Relaxed structures: Ca2MnNi2

In Ca2MnNi2, every Mn atom was replaced by V, Co or Re. Each began in the structure of Ca2MnNi2, and the atoms and the lattice relaxed within its symmetry.

Ca2VNi2 (C2/m), spin-polarized, relaxed in r2SCAN:
{"group": "C2/m", "cell": {"a": 6.648, "b": 9.372, "c": 3.932, "beta": 126.18}, "sites": [["Ca", "4g", 0, 0.3019, 0], ["Ni", "4i", 0.2367, 0.5, 0.735], ["V", "2c", 0, 0, 0.5]]}

Ca2CoNi2 (C2/m), spin-polarized, not the ground state, relaxed in r2SCAN:
{"group": "C2/m", "cell": {"a": 6.494, "b": 8.904, "c": 4.055, "beta": 128.64}, "sites": [["Ca", "4g", 0, 0.3039, 0], ["Co", "2c", 0, 0, 0.5], ["Ni", "4i", 0.2498, 0, 0.2506]]}

Ca2CoNi2 (C2/m), spin-polarized, not the ground state, relaxed in HSE06:
{"group": "C2/m", "cell": {"a": 6.699, "b": 8.716, "c": 4.105, "beta": 127.74}, "sites": [["Ca", "4g", 0, 0.3033, 0], ["Co", "2c", 0, 0, 0.5], ["Ni", "4i", 0.2487, 0, 0.2488]]}

Ca2ReNi2 (C2/m), held on the lattice of Ca2MnNi2, relaxed in PBEsol:
{"group": "C2/m", "cell": {"a": 6.543, "b": 8.868, "c": 4.084, "beta": 128.54}, "sites": [["Ca", "4g", 0, 0.2983, 0], ["Ni", "4i", 0.2488, 0, 0.2489], ["Re", "2c", 0, 0, 0.5]]}
